Relaxed structures: WReSe4

In WReSe4, every W atom was replaced by Ti, Mo or Ta. Each began in the structure of WReSe4, and the atoms and the lattice relaxed within its symmetry.

TaReSe4 (P-6m2), unstable to distortion according to a learned potential, relaxed in PBE+D3(BJ) (VASP):
{"group": "P-6m2", "cell": {"a": 3.387, "c": 12.269}, "sites": [["Re", "1c", "1/3", "2/3", 0], ["Se", "2h", "1/3", "2/3", 0.3621], ["Se", "2i", "2/3", "1/3", 0.1297], ["Ta", "1f", "2/3", "1/3", 0.5]]}

TiReSe4 (P-6m2), held on the lattice of WReSe4, spin-polarized, relaxed in PBE+D3(BJ) (VASP):
{"group": "P-6m2", "cell": {"a": 3.277, "c": 12.667}, "sites": [["Re", "1c", "1/3", "2/3", 0], ["Se", "2h", "1/3", "2/3", 0.3685], ["Se", "2i", "2/3", "1/3", 0.1318], ["Ti", "1f", "2/3", "1/3", 0.5]]}
